Relaxed structures: PbWSe4

In PbWSe4, every Pb atom was replaced by Cu, Ge or Pt. Each began in the structure of PbWSe4, and the atoms and the lattice relaxed within its symmetry.

PbWSe4 (P2/m), unstable to distortion according to a learned potential, relaxed in LDA (SIESTA):
{"group": "P2/m", "cell": {"a": 5.632, "b": 3.508, "c": 7.223, "beta": 95.11}, "sites": [["Pb", "1a", 0, 0, 0], ["Se", "2m", 0.2648, 0, 0.3636], ["Se", "2n", 0.2873, 0.5, 0.7821], ["W", "1f", 0, 0.5, 0.5]]}

CuWSe4 (P2/m), unstable to distortion according to a learned potential, relaxed in LDA (SIESTA):
{"group": "P2/m", "cell": {"a": 5.429, "b": 3.404, "c": 6.489, "beta": 91.93}, "sites": [["Cu", "1a", 0, 0, 0], ["Se", "2m", 0.2959, 0, 0.3606], ["Se", "2n", 0.2391, 0.5, 0.8379], ["W", "1f", 0, 0.5, 0.5]]}

GeWSe4 (P2/m), unstable to distortion according to a learned potential, relaxed in LDA (SIESTA):
{"group": "P2/m", "cell": {"a": 5.682, "b": 3.479, "c": 6.576, "beta": 91.99}, "sites": [["Ge", "1a", 0, 0, 0], ["Se", "2m", 0.2644, 0, 0.3385], ["Se", "2n", 0.262, 0.5, 0.8101], ["W", "1f", 0, 0.5, 0.5]]}

PtWSe4 (P2/m), unstable to distortion according to a learned potential, relaxed in rev-vdW-DF2 (VASP):
{"group": "P2/m", "cell": {"a": 5.56, "b": 3.547, "c": 6.567, "beta": 91.82}, "sites": [["Pt", "1a", 0, 0, 0], ["Se", "2m", 0.2614, 0, 0.3326], ["Se", "2n", 0.2498, 0.5, 0.8286], ["W", "1f", 0, 0.5, 0.5]]}

PtWSe4 (P2/m), unstable to distortion according to a learned potential, relaxed in LDA (SIESTA):
{"group": "P2/m", "cell": {"a": 5.45, "b": 3.513, "c": 6.507, "beta": 91.78}, "sites": [["Pt", "1a", 0, 0, 0], ["Se", "2m", 0.2676, 0, 0.3322], ["Se", "2n", 0.2563, 0.5, 0.8274], ["W", "1f", 0, 0.5, 0.5]]}
